KNaMn4O9 (C2/m)

The starting structure is that of K2Ti4O9 (C2/m), with Ti replaced by Mn, and the K on one of its sites replaced by Na.

Method
VASP relaxed the atoms and the lattice in PBE+U, with PBE PAW potentials (O, Na_pv, K_sv, Mn_pv), a 520 eV cutoff, Gaussian smearing of 0.05 eV, U = 3.9 eV on Mn d and 6×6×2 k-points along the computed cell's own vectors. r2SCAN was run once at that geometry, with no U, from the same starting spins. The spins are collinear and spin–orbit coupling is left out, so no moment has an orbital part. An atom's moment is the part within a sphere round it, so the atoms' moments needn't add up to the cell's. In a test, such moments on V to Ni lay typically 0.2 to 0.4 μB from measured ordered moments. In a test, a search of spin orders like the one below ended with antiparallel spins for three in four known antiferromagnets, and with parallel ones for seven in eight ferromagnets.

Computing times, on virtual CPUs of a shared server
Method | k-points | Work | Runs | Total CPU time
PBE+U (VASP) | 6×6×2 | 1 cell of 30 atoms, relaxed | 7 | 12 h
r2SCAN (VASP) | 6×6×2 | 1 cell of 30 atoms, fixed geometry | 1 | 3.5 h
A total includes any relaxation, mostly from another method's geometry, and further runs for band edges, spin states, other properties or references, whose cells and meshes can differ.

In a metal, r2SCAN tends to overstate moments. The PBE+U formation energy is against the pure elements, each relaxed by the same method but with no U on Mn. It includes the fitted corrections of Wang et al. (2021) that the Materials Project uses: −0.687 eV for each O and −1.668 eV for each Mn. In a test on known compounds, such values lay typically 0.05 eV per atom from measured enthalpies, and over 0.18 in one case of ten. It doesn't show whether the crystal is stable against other compounds.

Results
Property | Method and value
Net spin moment of the 30-atom cell | PBE+U gives 24.00 μB, r2SCAN gives 24.00 μB
Formation energy | PBE+U gives −1.787 eV/atom
Volume | PBE+U gives 12.51 Å³ per atom

In PBE+U the state given has parallel spins, and no gap or one of under 0.1 eV. Its spins started with sizes of 5 μB on Mn. The crystal was first relaxed from a start with parallel spins, and two other patterns of signs were then tried at that geometry. The first state is the one given. The nearest other had antiparallel spins that don't cancel, with a net moment of 18.33 μB for this cell, and lay 2 meV per atom of Mn above it. So small a difference leaves the true order open. The relaxation kept the symmetry of the atoms and their starting spins. Any distortions of under 0.02 Å were then averaged out.

Structure
The crystal is monoclinic, C2/m (No. 12), with a = 17.791 Å, b = 3.835 Å, c = 11.642 Å, β = 109.1°. These and the sites are of the conventional cell, and the computed one has 30 atoms.

Element | Site | Position | Spin moment in PBE+U (μB) | Spin moment in r2SCAN (μB)
O | 4i | 0.2277, 0, 0.3008 | −0.12 | −0.04
O | 4i | 0.6898, 0, 0.1406 | −0.14 | −0.06
O | 4i | 0.3516, 0, 0.6472 | −0.13 | −0.01
O | 4i | 0.2679, 0, 0.0797 | −0.11 | −0.03
O | 4i | 0.0769, 0, 0.1718 | −0.12 | 0.02
O | 4i | 0.0288, 0, 0.3621 | −0.16 | 0.05
O | 4i | 0.8834, 0, 0.0504 | −0.09 | 0.03
O | 4i | 0.1612, 0, 0.7366 | −0.08 | 0.05
O | 4i | 0.1758, 0, 0.5254 | −0.06 | 0.15
Na | 4i | 0.4890, 0, 0.1651 | 0.00 | 0.00
K | 4i | 0.4151, 0, 0.4181 | 0.00 | 0.00
Mn | 4i | 0.2496, 0, 0.6738 | 3.22 | 2.82
Mn | 4i | 0.1631, 0, 0.1207 | 3.30 | 2.97
Mn | 4i | 0.1248, 0, 0.3522 | 3.09 | 2.74
Mn | 4i | 0.7935, 0, 0.1007 | 3.24 | 2.94